Relaxed structures: CdCO3

In CdCO3, a fraction x of the Cd atoms was replaced by Zn. Every composition used one cell of 10 atoms with 2 of these sites, and the atoms and the lattice relaxed.

CdCO3 (R-3c), relaxed in RPBE (GPAW):
{"group": "R-3c", "cell": {"a": 5.042, "c": 17.051}, "sites": [["C", "6a", 0, 0, 0.25], ["Cd", "6b", 0, 0, 0], ["O", "18e", 0, 0.2584, 0.25]]}

CdCO3 (R-3c), relaxed in PBEsol+D3(BJ) (SIESTA):
{"group": "R-3c", "cell": {"a": 4.972, "c": 15.821}, "sites": [["C", "6a", 0, 0, 0.25], ["Cd", "6b", 0, 0, 0], ["O", "18e", 0, 0.2621, 0.75]]}

ZnCdC2O6 (R-3), relaxed in PBE (VASP):
{"group": "R-3", "cell": {"a": 4.858, "c": 15.964}, "sites": [["C", "6c", 0, 0, 0.2555], ["Cd", "3b", 0, 0, 0.5], ["O", "18f", 0.0226, 0.278, 0.7453], ["Zn", "3a", 0, 0, 0]]}

ZnCdC2O6 (R-3), relaxed in RPBE (GPAW):
{"group": "R-3", "cell": {"a": 4.892, "c": 16.34}, "sites": [["C", "6c", 0, 0, 0.2554], ["Cd", "3b", 0, 0, 0.5], ["O", "18f", 0.0215, 0.7453, 0.7454], ["Zn", "3a", 0, 0, 0]]}

ZnCdC2O6 (R-3), relaxed in PBEsol+D3(BJ) (SIESTA):
{"group": "R-3", "cell": {"a": 4.81, "c": 15.261}, "sites": [["C", "6c", 0, 0, 0.2553], ["Cd", "3b", 0, 0, 0.5], ["O", "18f", 0.0242, 0.7422, 0.7457], ["Zn", "3a", 0, 0, 0]]}

ZnCO3 (R-3c), relaxed in RPBE (GPAW):
{"group": "R-3c", "cell": {"a": 4.757, "c": 15.603}, "sites": [["C", "6a", 0, 0, 0.25], ["O", "18e", 0, 0.2735, 0.25], ["Zn", "6b", 0, 0, 0]]}

ZnCO3 (R-3c), relaxed in PBEsol+D3(BJ) (SIESTA):
{"group": "R-3c", "cell": {"a": 4.665, "c": 14.65}, "sites": [["C", "6a", 0, 0, 0.25], ["O", "18e", 0, 0.2789, 0.25], ["Zn", "6b", 0, 0, 0]]}
